Relaxed structures: Hg3ZnSeTe3

In Hg3ZnSeTe3, every Zn atom was replaced by Be, Mg or Cd. Each began in the structure of Hg3ZnSeTe3, and the atoms and the lattice relaxed within its symmetry.

Hg3ZnSeTe3 (Pmm2), relaxed in SOGGA (VASP):
{"group": "Pmm2", "cell": {"a": 4.442, "b": 8.884, "c": 6.285}, "sites": [["Hg", "1d", 0.5, 0.5, 0.4764], ["Hg", "2g", 0, 0.2496, 0.0081], ["Se", "1b", 0, 0.5, 0.2403], ["Te", "1a", 0, 0, 0.2804], ["Te", "2h", 0.5, 0.2448, 0.7388], ["Zn", "1c", 0.5, 0, 0.5092]]}

Hg3ZnSeTe3 (Pmm2), relaxed in r2SCAN+SOC (our DFT code):
{"group": "Pmm2", "cell": {"a": 4.485, "b": 8.961, "c": 6.352}, "sites": [["Hg", "1d", 0.5, 0.5, 0.4759], ["Hg", "2g", 0, 0.2501, 0.008], ["Se", "1b", 0, 0.5, 0.2406], ["Te", "1a", 0, 0, 0.2794], ["Te", "2h", 0.5, 0.2452, 0.7393], ["Zn", "1c", 0.5, 0, 0.5094]]}

Hg3ZnSeTe3 (Pmm2), relaxed in optB88-vdW (SIESTA):
{"group": "Pmm2", "cell": {"a": 4.581, "b": 9.155, "c": 6.483}, "sites": [["Hg", "1d", 0.5, 0.5, 0.4722], ["Hg", "2g", 0, 0.2487, 0.0084], ["Se", "1b", 0, 0.5, 0.239], ["Te", "1a", 0, 0, 0.2804], ["Te", "2h", 0.5, 0.2468, 0.7395], ["Zn", "1c", 0.5, 0, 0.5125]]}

Hg3BeSeTe3 (Pmm2), relaxed in PBEsol (our DFT code):
{"group": "Pmm2", "cell": {"a": 4.348, "b": 8.702, "c": 6.25}, "sites": [["Be", "1c", 0.5, 0, 0.512], ["Hg", "1d", 0.5, 0.5, 0.476], ["Hg", "2g", 0, 0.2386, 0.009], ["Se", "1b", 0, 0.5, 0.2297], ["Te", "1a", 0, 0, 0.3095], ["Te", "2h", 0.5, 0.2313, 0.7273]]}

Hg3BeSeTe3 (Pmm2), relaxed in SOGGA (VASP):
{"group": "Pmm2", "cell": {"a": 4.335, "b": 8.676, "c": 6.228}, "sites": [["Be", "1c", 0.5, 0, 0.5114], ["Hg", "1d", 0.5, 0.5, 0.4764], ["Hg", "2g", 0, 0.2383, 0.009], ["Se", "1b", 0, 0.5, 0.2297], ["Te", "1a", 0, 0, 0.3096], ["Te", "2h", 0.5, 0.2314, 0.7275]]}

Hg3BeSeTe3 (Pmm2), relaxed in r2SCAN+SOC (our DFT code):
{"group": "Pmm2", "cell": {"a": 4.379, "b": 8.752, "c": 6.289}, "sites": [["Be", "1c", 0.5, 0, 0.5132], ["Hg", "1d", 0.5, 0.5, 0.4755], ["Hg", "2g", 0, 0.2387, 0.0087], ["Se", "1b", 0, 0.5, 0.23], ["Te", "1a", 0, 0, 0.3075], ["Te", "2h", 0.5, 0.2321, 0.7283]]}

Hg3MgSeTe3 (Pmm2), relaxed in r2SCAN (our DFT code):
{"group": "Pmm2", "cell": {"a": 4.586, "b": 9.122, "c": 6.408}, "sites": [["Hg", "1d", 0.5, 0.5, 0.4797], ["Hg", "2g", 0, 0.2593, 0.0071], ["Mg", "1c", 0.5, 0, 0.5034], ["Se", "1b", 0, 0.5, 0.2499], ["Te", "1a", 0, 0, 0.2579], ["Te", "2h", 0.5, 0.2529, 0.7475]]}

Hg3MgSeTe3 (Pmm2), relaxed in PBEsol (our DFT code):
{"group": "Pmm2", "cell": {"a": 4.542, "b": 9.063, "c": 6.364}, "sites": [["Hg", "1d", 0.5, 0.5, 0.4781], ["Hg", "2g", 0, 0.2594, 0.0076], ["Mg", "1c", 0.5, 0, 0.5053], ["Se", "1b", 0, 0.5, 0.2496], ["Te", "1a", 0, 0, 0.2552], ["Te", "2h", 0.5, 0.2547, 0.7483]]}

Hg3MgSeTe3 (Pmm2), relaxed in SOGGA (VASP):
{"group": "Pmm2", "cell": {"a": 4.528, "b": 9.037, "c": 6.344}, "sites": [["Hg", "1d", 0.5, 0.5, 0.4781], ["Hg", "2g", 0, 0.2594, 0.0075], ["Mg", "1c", 0.5, 0, 0.5057], ["Se", "1b", 0, 0.5, 0.2497], ["Te", "1a", 0, 0, 0.2545], ["Te", "2h", 0.5, 0.255, 0.7485]]}

Hg3MgSeTe3 (Pmm2), relaxed in r2SCAN+SOC (our DFT code):
{"group": "Pmm2", "cell": {"a": 4.573, "b": 9.1, "c": 6.395}, "sites": [["Hg", "1d", 0.5, 0.5, 0.4792], ["Hg", "2g", 0, 0.2598, 0.0073], ["Mg", "1c", 0.5, 0, 0.5037], ["Se", "1b", 0, 0.5, 0.2501], ["Te", "1a", 0, 0, 0.2563], ["Te", "2h", 0.5, 0.2537, 0.748]]}

Hg3MgSeTe3 (Pmm2), relaxed in HSE06 (VASP):
{"group": "Pmm2", "cell": {"a": 4.569, "b": 9.111, "c": 6.426}, "sites": [["Hg", "1d", 0.5, 0.5, 0.4801], ["Hg", "2g", 0, 0.2585, 0.0069], ["Mg", "1c", 0.5, 0, 0.5043], ["Se", "1b", 0, 0.5, 0.2491], ["Te", "1a", 0, 0, 0.2576], ["Te", "2h", 0.5, 0.253, 0.7476]]}

Hg3CdSeTe3 (Pmm2), relaxed in r2SCAN (our DFT code):
{"group": "Pmm2", "cell": {"a": 4.588, "b": 9.173, "c": 6.446}, "sites": [["Cd", "1c", 0.5, 0, 0.5085], ["Hg", "1d", 0.5, 0.5, 0.4764], ["Hg", "2g", 0, 0.2598, 0.0078], ["Se", "1b", 0, 0.5, 0.2495], ["Te", "1a", 0, 0, 0.2514], ["Te", "2h", 0.5, 0.2568, 0.7493]]}

Hg3CdSeTe3 (Pmm2), relaxed in PBEsol (our DFT code):
{"group": "Pmm2", "cell": {"a": 4.545, "b": 9.089, "c": 6.381}, "sites": [["Cd", "1c", 0.5, 0, 0.5087], ["Hg", "1d", 0.5, 0.5, 0.4763], ["Hg", "2g", 0, 0.2595, 0.0078], ["Se", "1b", 0, 0.5, 0.2492], ["Te", "1a", 0, 0, 0.2516], ["Te", "2h", 0.5, 0.2568, 0.7493]]}

Hg3CdSeTe3 (Pmm2), relaxed in SOGGA (VASP):
{"group": "Pmm2", "cell": {"a": 4.53, "b": 9.06, "c": 6.358}, "sites": [["Cd", "1c", 0.5, 0, 0.509], ["Hg", "1d", 0.5, 0.5, 0.4762], ["Hg", "2g", 0, 0.2593, 0.0077], ["Se", "1b", 0, 0.5, 0.2492], ["Te", "1a", 0, 0, 0.2513], ["Te", "2h", 0.5, 0.257, 0.7494]]}

Hg3CdSeTe3 (Pmm2), relaxed in r2SCAN+SOC (our DFT code):
{"group": "Pmm2", "cell": {"a": 4.577, "b": 9.147, "c": 6.428}, "sites": [["Cd", "1c", 0.5, 0, 0.5083], ["Hg", "1d", 0.5, 0.5, 0.4763], ["Hg", "2g", 0, 0.2603, 0.0077], ["Se", "1b", 0, 0.5, 0.25], ["Te", "1a", 0, 0, 0.2499], ["Te", "2h", 0.5, 0.2574, 0.75]]}

Hg3CdSeTe3 (Pmm2), relaxed in HSE06 (VASP):
{"group": "Pmm2", "cell": {"a": 4.592, "b": 9.147, "c": 6.436}, "sites": [["Cd", "1c", 0.5, 0, 0.5052], ["Hg", "1d", 0.5, 0.5, 0.4809], ["Hg", "2g", 0, 0.2605, 0.0069], ["Se", "1b", 0, 0.5, 0.2508], ["Te", "1a", 0, 0, 0.2493], ["Te", "2h", 0.5, 0.256, 0.7501]]}

Hg3CdSeTe3 (Pmm2), relaxed in optB88-vdW (SIESTA):
{"group": "Pmm2", "cell": {"a": 4.668, "b": 9.316, "c": 6.534}, "sites": [["Cd", "1c", 0.5, 0, 0.5124], ["Hg", "1d", 0.5, 0.5, 0.4711], ["Hg", "2g", 0, 0.257, 0.0078], ["Se", "1b", 0, 0.5, 0.2473], ["Te", "1a", 0, 0, 0.2555], ["Te", "2h", 0.5, 0.258, 0.749]]}

Hg3CdSeTe3 (Pmm2), held on the lattice of Hg3ZnSeTe3, relaxed in r2SCAN (our DFT code):
{"group": "Pmm2", "cell": {"a": 4.492, "b": 8.986, "c": 6.374}, "sites": [["Cd", "1c", 0.5, 0, 0.5113], ["Hg", "1d", 0.5, 0.5, 0.4729], ["Hg", "2g", 0, 0.2585, 0.008], ["Se", "1b", 0, 0.5, 0.2485], ["Te", "1a", 0, 0, 0.2529], ["Te", "2h", 0.5, 0.258, 0.7492]]}

Hg3CdSeTe3 (Pmm2), held on the lattice of Hg3ZnSeTe3, relaxed in PBEsol (our DFT code):
{"group": "Pmm2", "cell": {"a": 4.457, "b": 8.913, "c": 6.308}, "sites": [["Cd", "1c", 0.5, 0, 0.5112], ["Hg", "1d", 0.5, 0.5, 0.4731], ["Hg", "2g", 0, 0.2584, 0.008], ["Se", "1b", 0, 0.5, 0.2484], ["Te", "1a", 0, 0, 0.2531], ["Te", "2h", 0.5, 0.2578, 0.7491]]}

Hg3CdSeTe3 (Pmm2), held on the lattice of Hg3ZnSeTe3, relaxed in SOGGA (VASP):
{"group": "Pmm2", "cell": {"a": 4.442, "b": 8.884, "c": 6.285}, "sites": [["Cd", "1c", 0.5, 0, 0.5117], ["Hg", "1d", 0.5, 0.5, 0.4728], ["Hg", "2g", 0, 0.2581, 0.0079], ["Se", "1b", 0, 0.5, 0.2482], ["Te", "1a", 0, 0, 0.2531], ["Te", "2h", 0.5, 0.2582, 0.7492]]}

Hg3CdSeTe3 (Pmm2), held on the lattice of Hg3ZnSeTe3, relaxed in r2SCAN+SOC (our DFT code):
{"group": "Pmm2", "cell": {"a": 4.485, "b": 8.961, "c": 6.352}, "sites": [["Cd", "1c", 0.5, 0, 0.5109], ["Hg", "1d", 0.5, 0.5, 0.473], ["Hg", "2g", 0, 0.2591, 0.0079], ["Se", "1b", 0, 0.5, 0.2492], ["Te", "1a", 0, 0, 0.2514], ["Te", "2h", 0.5, 0.2585, 0.7499]]}

Hg3CdSeTe3 (Pmm2), held on the lattice of Hg3ZnSeTe3, relaxed in HSE06 (VASP):
{"group": "Pmm2", "cell": {"a": 4.508, "b": 8.969, "c": 6.356}, "sites": [["Cd", "1c", 0.5, 0, 0.5075], ["Hg", "1d", 0.5, 0.5, 0.4773], ["Hg", "2g", 0, 0.2593, 0.0067], ["Se", "1b", 0, 0.5, 0.2504], ["Te", "1a", 0, 0, 0.251], ["Te", "2h", 0.5, 0.257, 0.7502]]}
